Relaxed structures: Zr3GeO8

One point defect at a time was put into Zr3GeO8: O vacancy (4-fold site); Zr vacancy (4-fold site). The perfect cell has 24 atoms. Its lattice was held, and the atoms relaxed.

A neutral O vacancy (4-fold site) in Zr3GeO8 (I-42m), 24-atom cell, relaxed in PBEsol (Quantum ESPRESSO):
23
Lattice="2.4995 -2.4995 -5.2155 2.4995 -2.4995 5.2155 -4.999 -4.999 0" pbc="T T T"
O -0.97 -5.996 -3.532
O 0.997 -4.029 -3.532
Zr -2.451 -4.964 -2.567
Zr -0.035 -2.548 -2.567
O 1.549 -1.549 -1.817
O 3.479 -3.479 -1.675
O 1.481 -6.48 -1.641
O -1.5 -3.499 -1.584
O -1.097 -6.051 -0.931
O 1.052 -3.902 -0.931
Zr 2.409 -2.409 -0.067
Zr 2.494 -7.493 0.007
Ge 0.012 -5.011 0.002
Ge 4.812 -4.812 0.154
O 1.076 -1.076 0.862
O 1.073 -6.072 0.982
O -1.042 -3.957 0.982
O -1.485 -6.624 1.61
O 1.625 -3.514 1.61
Zr -2.46 -5.065 2.59
Zr 0.066 -2.539 2.59
O -1.422 -6.413 4.254
O 1.414 -3.577 4.254

A neutral Zr vacancy (4-fold site) in Zr3GeO8 (I-42m), 24-atom cell, spin-polarized, relaxed in PBEsol (Quantum ESPRESSO):
23
Lattice="2.4995 -2.4995 -5.2155 2.4995 -2.4995 5.2155 -4.999 -4.999 0" pbc="T T T"
O -1.042 -5.973 -3.622
O 0.911 -4 -3.571
Zr -2.499 -4.999 -2.563
O -1.508 -3.419 -1.672
O 1.508 -1.58 -1.672
O 1.508 -6.458 -1.57
O 3.491 -3.54 -1.57
O 1.099 -4.017 -0.971
O -1.263 -5.912 -0.865
Zr -2.491 -7.466 0.005
Ge -4.952 -5.017 0.003
Ge -0.047 -4.981 0.003
Zr -2.508 -2.532 0.005
O -0.997 -8.92 0.937
O 0.997 -6.077 0.937
O -0.913 -3.731 0.903
O 0.913 -1.268 0.903
O -1.457 -6.524 1.593
O 1.589 -3.499 1.644
Zr 2.499 -4.999 2.599
Zr 0 -2.499 2.554
O 1.401 -3.482 4.245
O -1.237 -6.586 4.351
